Crystal record: Zr3Mn2Ni6 (Pmmn)

The starting structure is that of Zr3Mn2Ga6 (Pmmn), with Ga replaced by Ni.

VASP relaxed the atoms and the lattice in PBE, with PBE PAW potentials (Mn_pv, Ni_pv, Zr_sv), a 520 eV cutoff, Gaussian smearing of 0.1 eV and 6×3×4 k-points along the computed cell's own vectors. The spins are collinear and spin–orbit coupling is left out, so no moment has an orbital part. An atom's moment is the part within a sphere round it, so the atoms' moments needn't add up to the cell's. In a test, such moments on V to Ni lay typically 0.2 to 0.4 μB from measured ordered moments. In a test, a search of spin orders like the one below ended with antiparallel spins for three in four known antiferromagnets, and with parallel ones for seven in eight ferromagnets.

Computing times, on virtual CPUs of a shared server
Method | k-points | Work | Runs | Total CPU time
PBE (VASP) | 6×3×4 | 1 cell of 22 atoms, relaxed | 8 | 11 h
A total includes any relaxation, mostly from another method's geometry, and further runs for band edges, spin states, other properties or references, whose cells and meshes can differ.

The PBE formation energy is against the pure elements, each relaxed by the same method, and has no fitted corrections. In a test on known compounds, such values lay typically 0.05 eV per atom from measured enthalpies, and over 0.18 in one case of ten. It doesn't show whether the crystal is stable against other compounds.

The crystal is orthorhombic (Pmmn). Its 22-atom cell in POSCAR format:
Zr3Mn2Ni6
1.0
4.8767 0 0
0 8.3883 0
0 0 7.5821
Mn Ni Zr
4 12 6
Direct
0.25 0.25 0.5
0.25 0.75 0.5
0.75 0.25 0.5
0.75 0.75 0.5
0.5 0.1519 0.2494
0.5 0.8481 0.2494
0 0.3481 0.7506
0 0.6519 0.7506
0.5 0.5 0.6385
0 0 0.3615
0 0.5 0.4555
0.5 0 0.5445
0.257 0.5 0.96
0.743 0.5 0.96
0.243 0 0.04
0.757 0 0.04
0.5 0.7737 0.852
0.5 0.2263 0.852
0 0.7263 0.148
0 0.2737 0.148
0.5 0.5 0.2794
0 0 0.7206

Spin moments in μB, in the same order of atoms:
PBE: 2.55 −2.55 −2.55 2.55 0.00 0.00 0.00 0.00 0.00 0.00 0.00 0.00 0.00 0.00 0.00 0.00 0.00 0.00 0.00 0.00 0.00 0.00

Net spin moment of the 22-atom cell: PBE gives 0.00 μB
Formation energy: PBE gives −0.315 eV/atom
Volume: PBE gives 14.10 Å³ per atom

In PBE the state given has antiparallel spins that cancel, and no gap or one of under 0.1 eV. Its spins started with sizes of 4 μB on Mn. The crystal was first relaxed from a start with parallel spins, and two other patterns of signs were then tried at that geometry. The lower lay 89 meV per atom of Mn below the first state, so it was relaxed in its turn and is the one given. The first had parallel spins, with a net moment of 7.45 μB for this cell. An order that wasn't tried may lie lower. The relaxation kept the symmetry of the atoms and their starting spins. Any distortions of under 0.02 Å were then averaged out.